Relaxed structures: MnPd

In MnPd, one Pd atom in 16 was replaced by Si or Nb. All runs used one cell of 32 atoms, in which the atoms and the lattice relaxed.

Si substituting for Pd in MnPd (Pm-3m), 1 in 16, spin-polarized, relaxed in r2SCAN:
{"group": "Fm-3m", "cell": {"a": 12.42}, "sites": [["Mn", "32f", 0.1241, 0.1241, 0.3759], ["Mn", "32f", 0.1252, 0.1252, 0.1252], ["Pd", "4a", 0, 0, 0], ["Pd", "8c", 0.25, 0.25, 0.25], ["Pd", "24d", 0, 0.25, 0.25], ["Pd", "24e", 0, 0, 0.2491], ["Si", "4b", 0, 0, 0.5]]}

Si substituting for Pd in MnPd (Pm-3m), 1 in 16, spin-polarized, relaxed in PBEsol:
{"group": "Fm-3m", "cell": {"a": 12.175}, "sites": [["Mn", "32f", 0.1226, 0.1226, 0.3774], ["Mn", "32f", 0.1255, 0.1255, 0.1255], ["Pd", "4a", 0, 0, 0], ["Pd", "8c", 0.25, 0.25, 0.25], ["Pd", "24d", 0, 0.25, 0.25], ["Pd", "24e", 0, 0, 0.2475], ["Si", "4b", 0, 0, 0.5]]}

Nb substituting for Pd in MnPd (Pm-3m), 1 in 16, spin-polarized, relaxed in r2SCAN:
{"group": "F-43m", "cell": {"a": 12.459}, "sites": [["Mn", "16e", 0.124, 0.124, 0.124], ["Mn", "16e", 0.1244, 0.1244, 0.8756], ["Mn", "16e", 0.1253, 0.1253, 0.6253], ["Mn", "16e", 0.1299, 0.1299, 0.3701], ["Nb", "4b", 0, 0, 0.5], ["Pd", "4a", 0, 0, 0], ["Pd", "4c", 0.25, 0.25, 0.25], ["Pd", "4d", 0.25, 0.25, 0.75], ["Pd", "24f", 0, 0, 0.252], ["Pd", "24g", 0.0017, 0.25, 0.75]]}

Nb substituting for Pd in MnPd (Pm-3m), 1 in 16, spin-polarized, relaxed in PBEsol:
{"group": "F-43m", "cell": {"a": 12.197}, "sites": [["Mn", "16e", 0.1242, 0.1242, 0.8758], ["Mn", "16e", 0.1242, 0.1242, 0.1242], ["Mn", "16e", 0.1267, 0.1267, 0.6267], ["Mn", "16e", 0.1268, 0.1268, 0.3732], ["Nb", "4b", 0, 0, 0.5], ["Pd", "4a", 0, 0, 0], ["Pd", "4c", 0.25, 0.25, 0.25], ["Pd", "4d", 0.25, 0.25, 0.75], ["Pd", "24f", 0, 0, 0.252], ["Pd", "24g", 0.0001, 0.25, 0.75]]}
